Monoclinic Y4ScInN6 from first principles

This crystal was modelled from Sc5InN6 (C2/m; itself made from ScN by substitution) by replacing 80% of the Sc by Y in an ordered pattern.

PBE: plane-wave DFT (VASP), gave the structure
PET-OMAD-S+D3(BJ): machine-learned potential, relaxed for itself
PBEsol: all-electron DFT (FLEUR), at the PBE geometry

Computing times, on virtual CPUs of a shared server
Method | k-points | One run
PBE (VASP) | 8×5×8 | not given
PBEsol (FLEUR) | 8×5×8 | 15 min on 8 CPUs
PET-OMAD-S+D3(BJ) | n/a | under 1 s on 1 CPU
One run is the wall time to compute the 12-atom cell from scratch, at fixed geometry with those k-points, plus any analysis of its bands, orbitals and charges, which differs between methods.

Method | Band gap (eV) | Formation energy (eV/atom) | Volume per atom (Å³) | Bulk modulus (GPa)
PBE | 0.68 | −1.390 | 13.99 | n/a
PET-OMAD-S+D3(BJ) | n/a | −1.673 | 13.20 | 172
PBEsol | 0.60 | n/a | n/a | n/a

In PBE the gap is indirect; the valence edge is mainly N p; the conduction edge is mainly Y d.

At 0 K, PET-OMAD-S+D3(BJ) finds no imaginary vibration in a supercell of 24 atoms. Its PBE energy of mixing from Sc5InN6 and Y5InN6 in the C2/m structure is +25 meV/atom.

{"space_group": "Cm (No. 8)", "abc_angstrom": [17.605, 3.409, 5.917], "angles": [90, 109.06, 90], "sites": [["N", "2a", 0.2515, 0, 0.7572], ["N", "2a", 0.7526, 0, 0.2445], ["N", "2a", 0.9129, 0, 0.0844], ["N", "2a", 0.4112, 0, 0.5537], ["N", "2a", 0.585, 0, 0.4237], ["N", "2a", 0.0813, 0, 0.9185], ["Y", "2a", 0.168, 0, 0.3346], ["Y", "2a", 0.6678, 0, 0.8381], ["Y", "2a", 0.8364, 0, 0.6732], ["Sc", "2a", 0.3338, 0, 0.1695], ["Y", "2a", 0.9978, 0, 0.4941], ["In", "2a", 0.5016, 0, 0.0085]]}